Relaxed structures: Ni3Cu5

In Ni3Cu5, a fraction x of the Ni atoms was replaced by Co. Every composition used one cell of 16 atoms with 6 of these sites, and the atoms and the lattice relaxed.

Ni3Cu5 (Fmmm), relaxed in r2SCAN (VASP):
{"group": "Fmmm", "cell": {"a": 4.991, "b": 7.067, "c": 10.006}, "sites": [["Cu", "4b", 0, 0, 0.5], ["Cu", "16j", 0.25, 0.25, 0.1259], ["Ni", "4a", 0, 0, 0], ["Ni", "8i", 0, 0, 0.2482]]}

Ni3Cu5 (Fmmm), relaxed in PBEsol (VASP):
{"group": "Fmmm", "cell": {"a": 4.981, "b": 7.033, "c": 9.975}, "sites": [["Cu", "4b", 0, 0, 0.5], ["Cu", "16j", 0.25, 0.25, 0.1259], ["Ni", "4a", 0, 0, 0], ["Ni", "8i", 0, 0, 0.2482]]}

CoNi5Cu10 (Cmmm), spin-polarized, relaxed in PBEsol (VASP):
{"group": "Cmmm", "cell": {"a": 7.043, "b": 9.944, "c": 5.002}, "sites": [["Co", "2a", 0, 0, 0], ["Cu", "2b", 0, 0.5, 0], ["Cu", "2d", 0, 0, 0.5], ["Cu", "16r", 0.248, 0.3742, 0.2501], ["Ni", "2c", 0, 0.5, 0.5], ["Ni", "4i", 0, 0.2443, 0], ["Ni", "4j", 0, 0.2509, 0.5]]}

Co3Ni3Cu10 (Cmmm), spin-polarized, relaxed in PBEsol (VASP):
{"group": "Cmmm", "cell": {"a": 7.105, "b": 9.962, "c": 4.968}, "sites": [["Co", "2a", 0, 0, 0], ["Co", "4j", 0, 0.2538, 0.5], ["Cu", "2b", 0, 0.5, 0], ["Cu", "2d", 0, 0, 0.5], ["Cu", "16r", 0.2497, 0.3744, 0.2498], ["Ni", "2c", 0, 0.5, 0.5], ["Ni", "4i", 0, 0.2451, 0]]}

Co5NiCu10 (Amm2), spin-polarized, relaxed in PBEsol (VASP):
{"group": "Amm2", "cell": {"a": 4.955, "b": 7.244, "c": 9.821}, "sites": [["Co", "2a", 0, 0, 0.7576], ["Co", "2a", 0, 0, 0.9947], ["Co", "2b", 0.5, 0, 0.2598], ["Co", "2b", 0.5, 0, 0.5013], ["Co", "2b", 0.5, 0, 0.7424], ["Cu", "2a", 0, 0, 0.5005], ["Cu", "2b", 0.5, 0, 0], ["Cu", "8f", 0.2494, 0.2476, 0.1253], ["Cu", "8f", 0.2503, 0.2493, 0.3744], ["Ni", "2a", 0, 0, 0.2446]]}

Co3Cu5 (Fmmm), spin-polarized, relaxed in r2SCAN (VASP):
{"group": "Fmmm", "cell": {"a": 4.927, "b": 7.516, "c": 9.806}, "sites": [["Co", "4a", 0, 0, 0], ["Co", "8i", 0, 0, 0.2434], ["Cu", "4b", 0, 0, 0.5], ["Cu", "16j", 0.25, 0.25, 0.1253]]}

Co3Cu5 (Fmmm), spin-polarized, relaxed in PBEsol (VASP):
{"group": "Fmmm", "cell": {"a": 4.931, "b": 7.294, "c": 9.81}, "sites": [["Co", "4a", 0, 0, 0], ["Co", "8i", 0, 0, 0.2418], ["Cu", "4b", 0, 0, 0.5], ["Cu", "16j", 0.25, 0.25, 0.1255]]}
